Relaxed structures: Ru5Rh

Films of Ru5Rh with (11-20) faces were cut to different thicknesses. Each has the bulk's composition, and bare surfaces. The in-plane lattice was held at the bulk's, and all atoms relaxed.

The (11-20) surface of Ru5Rh (P-6m2), 4.0 Å film, relaxed in r2SCAN:
18
Lattice="12.8327 0 0 0 4.6804 0 0 0 15.6904" pbc="T T F"
Ru 0 0.64 6.609
Ru 4.232 0.628 6.635
Ru 8.601 0.628 6.635
Ru 2.148 4.018 6.613
Ru 10.685 4.018 6.613
Rh 6.416 4.096 6.6
Ru 2.096 1.685 7.845
Ru 10.736 1.685 7.845
Rh 6.416 1.776 7.845
Ru 0 3.003 7.845
Ru 4.219 2.959 7.845
Ru 8.614 2.959 7.845
Ru 0 0.64 9.081
Ru 4.232 0.628 9.055
Ru 8.601 0.628 9.055
Ru 2.148 4.018 9.078
Ru 10.685 4.018 9.078
Rh 6.416 4.096 9.091

The (11-20) surface of Ru5Rh (P-6m2), 4.0 Å film, relaxed in PBEsol:
18
Lattice="12.7768 0 0 0 4.6599 0 0 0 15.6904" pbc="T T F"
Ru 0 0.643 6.613
Ru 4.219 0.638 6.639
Ru 8.558 0.638 6.639
Ru 2.136 3.988 6.616
Ru 10.641 3.988 6.616
Rh 6.388 4.072 6.603
Ru 2.092 1.665 7.845
Ru 10.685 1.665 7.845
Rh 6.388 1.754 7.845
Ru 0 2.992 7.845
Ru 4.2 2.964 7.845
Ru 8.577 2.964 7.845
Ru 0 0.643 9.077
Ru 4.219 0.638 9.051
Ru 8.558 0.638 9.051
Ru 2.136 3.988 9.075
Ru 10.641 3.988 9.075
Rh 6.388 4.072 9.087

The (11-20) surface of Ru5Rh (P-6m2), 5.4 Å film, relaxed in r2SCAN:
24
Lattice="12.8327 0 0 0 4.6804 0 0 0 17.0355" pbc="T T F"
Rh 6.416 3.985 6.538
Ru 4.245 0.679 6.637
Ru 8.588 0.679 6.637
Ru 2.159 4.041 6.642
Ru 10.674 4.041 6.642
Ru 0 0.599 6.654
Rh 6.416 1.644 7.825
Ru 2.161 1.658 7.827
Ru 10.672 1.658 7.827
Ru 0 2.989 7.839
Ru 4.272 3.054 7.839
Ru 8.561 3.054 7.839
Ru 0 0.649 9.196
Ru 4.272 0.714 9.197
Ru 8.561 0.714 9.197
Ru 2.161 3.998 9.209
Rh 6.416 3.985 9.211
Ru 10.672 3.998 9.209
Ru 2.159 1.701 10.393
Ru 10.674 1.701 10.393
Ru 0 2.94 10.382
Ru 4.245 3.019 10.398
Ru 8.588 3.019 10.398
Rh 6.416 1.645 10.498

The (11-20) surface of Ru5Rh (P-6m2), 5.4 Å film, relaxed in PBEsol:
24
Lattice="12.7768 0 0 0 4.6599 0 0 0 17.0355" pbc="T T F"
Ru 0 0.623 6.649
Ru 4.224 0.691 6.638
Ru 8.553 0.691 6.638
Ru 2.148 4.003 6.639
Rh 6.388 3.955 6.561
Ru 10.629 4.003 6.639
Ru 2.145 1.636 7.832
Rh 6.388 1.626 7.827
Ru 10.631 1.636 7.832
Ru 0 2.998 7.842
Ru 4.246 3.049 7.839
Ru 8.531 3.049 7.839
Ru 0 0.668 9.193
Ru 4.246 0.719 9.196
Ru 8.531 0.719 9.196
Ru 2.145 3.966 9.204
Rh 6.388 3.956 9.208
Ru 10.631 3.966 9.204
Ru 2.148 1.673 10.397
Ru 10.629 1.673 10.397
Ru 0 2.953 10.386
Ru 4.224 3.02 10.397
Ru 8.553 3.02 10.397
Rh 6.388 1.625 10.475

The (11-20) surface of Ru5Rh (P-6m2), 6.7 Å film, relaxed in r2SCAN:
30
Lattice="12.8327 0 0 0 4.6804 0 0 0 18.3807" pbc="T T F"
Ru 0 0.72 6.612
Ru 4.215 0.706 6.623
Ru 8.617 0.706 6.623
Rh 6.416 3.928 6.58
Ru 2.166 3.977 6.609
Ru 10.667 3.977 6.609
Ru 2.125 1.647 7.833
Rh 6.416 1.602 7.819
Ru 10.707 1.647 7.833
Ru 4.261 3.038 7.832
Ru 8.572 3.038 7.832
Ru 0 3.059 7.834
Ru 0 0.766 9.19
Ru 4.218 0.768 9.19
Ru 8.615 0.768 9.19
Ru 2.154 3.943 9.19
Rh 6.416 3.924 9.19
Ru 10.679 3.943 9.19
Ru 2.125 1.647 10.548
Ru 10.707 1.647 10.548
Ru 4.261 3.038 10.549
Ru 8.572 3.038 10.549
Ru 0 3.059 10.547
Rh 6.416 1.602 10.562
Ru 0 0.72 11.768
Ru 4.215 0.706 11.757
Ru 8.617 0.706 11.757
Rh 6.416 3.928 11.801
Ru 2.166 3.977 11.772
Ru 10.667 3.977 11.772

The (11-20) surface of Ru5Rh (P-6m2), 6.7 Å film, relaxed in PBEsol:
30
Lattice="12.7768 0 0 0 4.6599 0 0 0 18.3807" pbc="T T F"
Ru 0 0.729 6.618
Ru 4.204 0.718 6.63
Ru 8.572 0.718 6.63
Ru 2.151 3.939 6.616
Rh 6.388 3.914 6.595
Ru 10.626 3.939 6.616
Ru 2.118 1.623 7.841
Rh 6.388 1.598 7.828
Ru 10.659 1.623 7.841
Ru 4.239 3.037 7.84
Ru 8.537 3.037 7.84
Ru 0 3.053 7.841
Ru 0 0.762 9.19
Ru 4.205 0.77 9.19
Ru 8.572 0.77 9.19
Ru 2.141 3.916 9.19
Rh 6.388 3.911 9.19
Ru 10.636 3.916 9.19
Ru 2.118 1.623 10.54
Ru 10.659 1.623 10.54
Ru 4.239 3.037 10.541
Ru 8.537 3.037 10.541
Ru 0 3.053 10.54
Rh 6.388 1.598 10.553
Ru 0 0.729 11.762
Ru 4.204 0.718 11.75
Ru 8.572 0.718 11.75
Ru 2.151 3.939 11.765
Rh 6.388 3.914 11.786
Ru 10.626 3.939 11.765

The (11-20) surface of Ru5Rh (P-6m2), 8.1 Å film, relaxed in r2SCAN:
36
Lattice="12.8327 0 0 0 4.6804 0 0 0 19.7259" pbc="T T F"
Ru 0 0.712 6.591
Ru 4.21 0.74 6.61
Ru 8.623 0.74 6.61
Ru 2.153 3.932 6.576
Ru 10.679 3.932 6.576
Rh 6.416 3.984 6.604
Ru 2.128 1.617 7.838
Ru 10.705 1.617 7.838
Rh 6.416 1.652 7.831
Ru 0 3.044 7.832
Ru 4.224 3.058 7.828
Ru 8.609 3.058 7.828
Ru 0 0.75 9.176
Ru 4.22 0.769 9.173
Ru 8.613 0.769 9.173
Ru 2.142 3.911 9.165
Rh 6.416 3.929 9.174
Ru 10.69 3.911 9.165
Ru 0 3.09 10.55
Ru 2.142 1.571 10.561
Rh 6.416 1.589 10.552
Ru 10.69 1.571 10.561
Ru 4.22 3.109 10.553
Ru 8.613 3.109 10.553
Ru 0 0.703 11.894
Ru 4.224 0.718 11.898
Ru 8.609 0.718 11.898
Ru 2.128 3.957 11.888
Rh 6.416 3.992 11.894
Ru 10.705 3.957 11.888
Ru 2.153 1.592 13.15
Rh 6.416 1.643 13.122
Ru 10.679 1.592 13.15
Ru 0 3.052 13.135
Ru 4.21 3.08 13.116
Ru 8.623 3.08 13.116

The (11-20) surface of Ru5Rh (P-6m2), 8.1 Å film, relaxed in PBEsol:
36
Lattice="12.7768 0 0 0 4.6599 0 0 0 19.7259" pbc="T T F"
Ru 0 0.731 6.599
Ru 4.2 0.746 6.62
Ru 8.577 0.746 6.62
Ru 2.14 3.904 6.591
Rh 6.388 3.948 6.61
Ru 10.637 3.904 6.591
Ru 2.119 1.6 7.847
Rh 6.388 1.629 7.841
Ru 10.657 1.6 7.847
Ru 0 3.046 7.843
Ru 4.212 3.054 7.838
Ru 8.565 3.054 7.838
Ru 0 0.754 9.182
Ru 4.208 0.768 9.179
Ru 8.568 0.768 9.179
Ru 2.132 3.891 9.173
Rh 6.388 3.907 9.182
Ru 10.644 3.891 9.173
Rh 6.388 1.577 10.544
Ru 0 3.084 10.544
Ru 4.208 3.098 10.547
Ru 8.568 3.098 10.547
Ru 2.132 1.561 10.553
Ru 10.644 1.561 10.553
Ru 0 0.716 11.883
Ru 4.212 0.724 11.887
Ru 8.565 0.724 11.887
Ru 2.119 3.93 11.879
Ru 10.657 3.93 11.879
Rh 6.388 3.959 11.885
Ru 2.14 1.574 13.135
Rh 6.388 1.618 13.116
Ru 10.637 1.574 13.135
Ru 0 3.061 13.127
Ru 4.2 3.076 13.106
Ru 8.577 3.076 13.106
